RbLiSnBr5Cl (P1)

This crystal was built from RbLiSnCl6 (P312) by replacing 83.3% of the Cl by Br in an ordered pattern.

Structure relaxed by HSE06 in the program VASP. Relaxed separately: r2SCAN (VASP) and the machine-learned potential SevenNet-l3i5+D3(BJ).

Computing times, on virtual CPUs of a shared AMD EPYC server
Method | k-points | One run
HSE06 (VASP) | 3×3×2 | 5.9 min on 8 CPUs
r2SCAN (VASP) | 5×5×4 | 6.1 min on 4 CPUs
SCAN (VASP) | 5×5×4 | 13 min on 2 CPUs
r2SCAN50 (VASP) | 3×3×2 | 3.3 min on 16 CPUs
SevenNet-l3i5+D3(BJ) | n/a | under 1 s on 1 CPU
One run is the wall time to compute the 9-atom cell from scratch, at fixed geometry with those k-points, plus any analysis of its bands, orbitals and charges, which differs between methods. Semilocal runs correct the energies, forces and stresses of HSE06 (VASP) for a coarse k-mesh, and a single run's time leaves them out.

The formation energy's elemental references include the Br2 molecule. The HSE06 k-mesh is coarse, which can put its gap about 0.05 eV off.

The crystal is triclinic, P1 (No. 1), with a = 6.864 Å, b = 6.903 Å, c = 7.660 Å, α = 90.9°, β = 91.8°, γ = 118.9°. Its sites are Li (0.345, 0.671, 0.505); Br (0.977, 0.623, 0.308), (0.645, 0.008, 0.311), (0.359, 0.347, 0.302), (0.393, 0.030, 0.703), (0.001, 0.385, 0.708); Cl (0.638, 0.622, 0.680); Rb (0.975, 0.976, 0.983); Sn (0.669, 0.337, 0.501).

Property | HSE06 | r2SCAN | SevenNet-l3i5+D3(BJ)
Band gap (eV) | 3.25 | 2.44 | n/a
Formation energy (eV/atom) | −1.305 | −1.432 | −1.370
Volume per atom (Å³) | 35.28 | 34.46 | 33.02
Bulk modulus (GPa) | n/a | n/a | 12

In HSE06 the gap is nearly direct; the valence edge is mainly Br p; the conduction edge is mainly Sn s and Br p. r2SCAN50 typically makes a semiconductor's gap 2.2 eV too wide. The hybrid r2SCAN50 in the program VASP disagrees on the band gap, giving 5.93 eV. TASK in the program GPAW has no result, as it didn't converge within the allowed steps.

At 0 K, SevenNet-l3i5+D3(BJ) finds a vibration that is very soft or unstable.